Crystal record: LaY3Co2In2 (Cm)

LaY3Co2In2 was modelled from La2CoIn (Cmcm) by replacing 75% of the La by Y in an ordered pattern.

r2SCAN: meta-GGA DFT (VASP), gave the structure
PBEsol: plane-wave DFT (VASP), relaxed for itself
PET-OMat-S: machine-learned potential, relaxed for itself
vdW-DF2: plane-wave DFT (VASP), at the r2SCAN geometry

Computing times, on virtual CPUs of a shared Intel Xeon server
Method | k-points | One run
r2SCAN (VASP) | 10×6×10 | 7.1 min on 16 CPUs
PBEsol (VASP) | 10×6×10 | 2.3 min on 12 CPUs
vdW-DF2 (VASP) | 10×6×10 | 6 min on 4 CPUs
PET-OMat-S | n/a | under 1 s on 1 CPU
One run is the wall time to compute the 8-atom cell from scratch, at fixed geometry with those k-points, plus any analysis of its bands, orbitals and charges, which differs between methods.

The properties listed below are for a state with no moment on Co. vdW-DF2 is the second nonlocal van der Waals functional, made for molecules. The density of states is a broadened average over interpolated bands, and can be 20% or more from the value at the Fermi level itself.

Property | Method and value
Formation energy (eV/atom) | r2SCAN gives −0.255, PBEsol gives −0.288, PET-OMat-S gives −0.296
Volume per atom (Å³) | r2SCAN gives 24.62, PBEsol gives 23.53, PET-OMat-S gives 24.83
Bulk modulus (GPa) | PET-OMat-S gives 53
Density of states within 0.4 eV of E_F (states/eV per atom) | r2SCAN gives 0.70, PBEsol gives 0.78, vdW-DF2 gives 0.77

It has no band gap in r2SCAN.

At 0 K, PET-OMat-S finds no imaginary vibration in a supercell of 16 atoms.

The crystal is monoclinic (Cm). Its primitive cell in extended XYZ format, in Å:
8
Lattice="3.7278 0 0 0 0.1455 7.0602 1.8639 -7.4861 -0.1537" pbc="T T T"
Co 1.864 -2.641 5.217
Co 3.728 -4.662 1.587
In 1.864 0.076 5.446
In 3.728 -7.339 1.497
Y 1.864 -5.366 3.331
Y 3.728 -2.143 0.1
Y 1.864 -5.091 6.838
La 3.728 -2.197 3.612